Computed properties of Y2FeMoCSi2 (Cm)

This crystal was built from Y2CrMoCSi2 (Cm) by replacing Cr by Fe.

How was it computed?
Structure relaxed by r2SCAN in our DFT code. Relaxed separately: the hybrid HSE06 (our DFT code), PBEsol (our DFT code) and the hybrid HSE12+SOC (our DFT code).

Computing times, on virtual CPUs of a shared AMD EPYC server
Method | k-points | One run
r2SCAN (our DFT code) | 11×11×7 | 2.9 min on 1 CPU
r2SCAN (VASP) | 11×11×7 | not given
PBEsol (our DFT code) | 11×11×7 | 1.9 min on 1 CPU
MN15-L (VASP) | 11×11×7 | not given
r2SCAN+rVV10 (our DFT code) | 11×11×7 | 1.8 min on 1 CPU
HSE06 (our DFT code) | 9×9×6 | 79 s on 6 CPUs
HSE12+SOC (our DFT code) | 9×9×6 | 10 min on 16 CPUs
One run is the wall time to compute the 7-atom cell from scratch, at fixed geometry with those k-points, plus any analysis of its bands, orbitals and charges, which differs between methods.

The properties listed below are for a state with no moment on Fe. The formation energy's elemental references include diamond-cubic C. HSE06 tends to make a metal's bands too wide and its moments too large, so a GGA is often nearer to measurement. HSE12+SOC tends to make a metal's bands too wide and its moments too large, so a GGA is often nearer to measurement. HSE12 is a refit of the screened hybrid HSE06, with more exact exchange. The density of states is a broadened average over interpolated bands, and can be 20% or more from the value at the Fermi level itself.

Where are the atoms?
The crystal is monoclinic (Cm). Its primitive cell in fractional coordinates:
a, b, c = 5.781, 5.781, 6.984 Å; α, β, γ = 125.37°, 125.37°, 38.8°
C 0.5858 0.5858 0.3025
Si 0.4151 0.4151 0.5944
Si 0.7057 0.7057 0.9794
Fe 0.7772 0.7772 0.3821
Y 0.006 0.006 0.9975
Y 0.1435 0.1435 0.5924
Mo 0.3755 0.3755 0.2085

What does the calculation predict?
Formation energy (eV/atom): r2SCAN gives −0.600, HSE06 gives −0.448, PBEsol gives −0.666
Volume per atom (Å³): r2SCAN gives 16.50, HSE06 gives 16.31, PBEsol gives 16.08, HSE12+SOC gives 16.25
Density of states at E_F (states/eV per atom): r2SCAN gives 0.60, HSE06 gives 0.35, PBEsol gives 0.65, HSE12+SOC gives 0.25

It has no band gap in r2SCAN. It has none in HSE06 or HSE12+SOC either.

What is known of its stability?
At 0 K, the machine-learned potential PET-OMat-S finds no imaginary vibration in a supercell of 56 atoms.